ScRuIn (P-62m)

The starting structure is a calculated one from the Open Quantum Materials Database.

How was it computed?
r2SCAN: meta-GGA DFT (our DFT code), gave the structure
HSE06: hybrid DFT (our DFT code), at the r2SCAN geometry
PBEsol: plane-wave DFT (our DFT code), relaxed for itself
PET-MAD-S 1.6: machine-learned potential, relaxed for itself

Computing times, on virtual CPUs of a shared AMD EPYC server
Method | k-points | One run
r2SCAN (our DFT code) | 5×5×10 | 81 s on 1 CPU
r2SCAN (VASP) | 5×5×10 | not given
PBEsol (our DFT code) | 5×5×10 | 29 s on 1 CPU
MS1 (VASP) | 5×5×10 | not given
r2SCAN (our DFT code, second run) | 5×5×10 | 33 s on 1 CPU
HSE06 (our DFT code) | 5×5×10 | 2.8 min on 8 CPUs
PET-MAD-S 1.6 | n/a | under 1 s on 1 CPU
PBEsol+DMFT (w2dynamics) | 10×6×6 | not given
One run is the wall time to compute the 9-atom cell from scratch, at fixed geometry with those k-points, plus any analysis of its bands, orbitals and charges, which differs between methods. DMFT's k-points and times are for primitive cells, which can have fewer atoms, and one run covers its bands and all the iterations of its loop.

HSE06 tends to make a metal's bands too wide and its moments too large, so a GGA is often nearer to measurement. The density of states is a broadened average over interpolated bands, and can be 20% or more from the value at the Fermi level itself.

What does the calculation predict?
Property | Method and value
Formation energy (eV/atom) | r2SCAN gives −0.411, PBEsol gives −0.339, PET-MAD-S 1.6 gives −0.405
Volume per atom (Å³) | r2SCAN gives 18.65, PBEsol gives 18.20, PET-MAD-S 1.6 gives 18.75
Bulk modulus (GPa) | PBEsol gives 126, PET-MAD-S 1.6 gives 115
Density of states at E_F (states/eV per atom) | r2SCAN gives 0.77, HSE06 gives 0.60, PBEsol gives 0.83
Shear modulus (GPa) | PBEsol gives 20, PET-MAD-S 1.6 gives 21
Highest phonon at Γ (cm⁻¹) | PBEsol gives 239, PET-MAD-S 1.6 gives 238

It has no band gap in r2SCAN, and the states at the Fermi level are mainly Ru d and Sc d. It has none in HSE06 either. Dynamical mean-field theory (PBEsol+DMFT in w2dynamics; U = 4.7 eV and J = 0.62 eV on Ru d) describes the paramagnet at 600 K. Such results depend on U and J. The paramagnet is a Fermi liquid. It has a mass enhancement of 1.1 and no large unscreened d moment.

What is known of its stability?
At 0 K, PBEsol finds no imaginary vibration at the zone centre.

Where are the atoms?
The crystal is hexagonal (P-62m). Its primitive cell in extended XYZ format, in Å:
9
Lattice="7.5955 0 0 -3.7978 6.5779 0 0 0 3.3593" pbc="T T T"
Sc -2.326 4.029 0
Sc 4.652 0 0
Sc 1.472 2.549 0
Ru 0 0 0
Ru 3.798 2.193 1.68
Ru 0 4.385 1.68
In -1.066 1.846 1.68
In 2.132 0 1.68
In 2.732 4.732 1.68